Relaxed structures: HfSiO4

The amount of Nb in HfSiO4 was varied, by putting it in place of one Hf atom in cells of 48 and 24 atoms. In each cell the atoms and the lattice relaxed.

Nb substituting for Hf in HfSiO4 (I41/amd), 12.5% Nb, spin-polarized, relaxed in PBE (VASP):
{"group": "I-42m", "cell": {"a": 9.37, "c": 11.985}, "sites": [["Hf", "2b", 0, 0, 0.5], ["Hf", "4d", 0, 0.5, 0.25], ["Hf", "8i", 0.2499, 0.2499, 0.124], ["Nb", "2a", 0, 0, 0], ["O", "8i", 0.091, 0.091, 0.1559], ["O", "8i", 0.0923, 0.0923, 0.6603], ["O", "8i", 0.1571, 0.1571, 0.4659], ["O", "8i", 0.1588, 0.1588, 0.9657], ["O", "16j", 0.0921, 0.4076, 0.5909], ["O", "16j", 0.1563, 0.3406, 0.2835], ["Si", "4c", 0, 0.5, 0], ["Si", "4e", 0, 0, 0.249], ["Si", "8i", 0.2495, 0.2495, 0.3747]]}

Nb substituting for Hf in HfSiO4 (I41/amd), 25% Nb, spin-polarized, relaxed in PBE (VASP):
{"group": "P-4m2", "cell": {"a": 6.631, "c": 5.979}, "sites": [["Hf", "1c", 0.5, 0.5, 0.5], ["Hf", "2g", 0, 0.5, 0.7539], ["Nb", "1a", 0, 0, 0], ["O", "4j", 0, 0.182, 0.6859], ["O", "4j", 0, 0.3165, 0.0684], ["O", "4k", 0.1839, 0.5, 0.4344], ["O", "4k", 0.3158, 0.5, 0.8179], ["Si", "1b", 0.5, 0.5, 0], ["Si", "1d", 0, 0, 0.5], ["Si", "2g", 0, 0.5, 0.2512]]}
